Relaxed structures: Ba2PtSi

In Ba2PtSi, every Pt atom was replaced by Cu or Au. Each began in the structure of Ba2PtSi, and the atoms and the lattice relaxed within its symmetry.

Ba2PtSi (R3m), relaxed in AM05 (VASP):
{"group": "R3m", "cell": {"a": 4.325, "c": 26.614}, "sites": [["Ba", "3a", 0, 0, 0.0012], ["Ba", "3a", 0, 0, 0.8418], ["Pt", "3a", 0, 0, 0.5882], ["Si", "3a", 0, 0, 0.2548]]}

Ba2PtSi (R3m), relaxed in OFR2 (VASP):
{"group": "R3m", "cell": {"a": 4.334, "c": 26.486}, "sites": [["Ba", "3a", 0, 0, 0.0024], ["Ba", "3a", 0, 0, 0.8406], ["Pt", "3a", 0, 0, 0.5882], ["Si", "3a", 0, 0, 0.2548]]}

Ba2CuSi (R3m), relaxed in AM05 (VASP):
{"group": "R3m", "cell": {"a": 4.305, "c": 26.197}, "sites": [["Ba", "3a", 0, 0, 0.0031], ["Ba", "3a", 0, 0, 0.84], ["Cu", "3a", 0, 0, 0.5882], ["Si", "3a", 0, 0, 0.2547]]}

Ba2AuSi (R3m), relaxed in AM05 (VASP):
{"group": "R3m", "cell": {"a": 4.454, "c": 26.318}, "sites": [["Au", "3a", 0, 0, 0.5882], ["Ba", "3a", 0, 0, 0.0031], ["Ba", "3a", 0, 0, 0.8401], ["Si", "3a", 0, 0, 0.2546]]}

Ba2AuSi (R3m), relaxed in OFR2 (VASP):
{"group": "R3m", "cell": {"a": 4.484, "c": 26.172}, "sites": [["Au", "3a", 0, 0, 0.5883], ["Ba", "3a", 0, 0, 0.0031], ["Ba", "3a", 0, 0, 0.84], ["Si", "3a", 0, 0, 0.2546]]}

Ba2CuSi (R3m), held on the lattice of Ba2PtSi, relaxed in r2SCAN (our DFT code):
{"group": "R3m", "cell": {"a": 4.364, "c": 27.128}, "sites": [["Ba", "3a", 0, 0, 0.0011], ["Ba", "3a", 0, 0, 0.842], ["Cu", "3a", 0, 0, 0.5882], ["Si", "3a", 0, 0, 0.2548]]}

Ba2CuSi (R3m), held on the lattice of Ba2PtSi, relaxed in PBEsol (our DFT code):
{"group": "R3m", "cell": {"a": 4.32, "c": 26.365}, "sites": [["Ba", "3a", 0, 0, 0.0067], ["Ba", "3a", 0, 0, 0.1682], ["Cu", "3a", 0, 0, 0.4208], ["Si", "3a", 0, 0, 0.7542]]}

Ba2CuSi (R3m), held on the lattice of Ba2PtSi, relaxed in AM05 (VASP):
{"group": "R3m", "cell": {"a": 4.325, "c": 26.615}, "sites": [["Ba", "3a", 0, 0, 0.0015], ["Ba", "3a", 0, 0, 0.8416], ["Cu", "3a", 0, 0, 0.5882], ["Si", "3a", 0, 0, 0.2548]]}
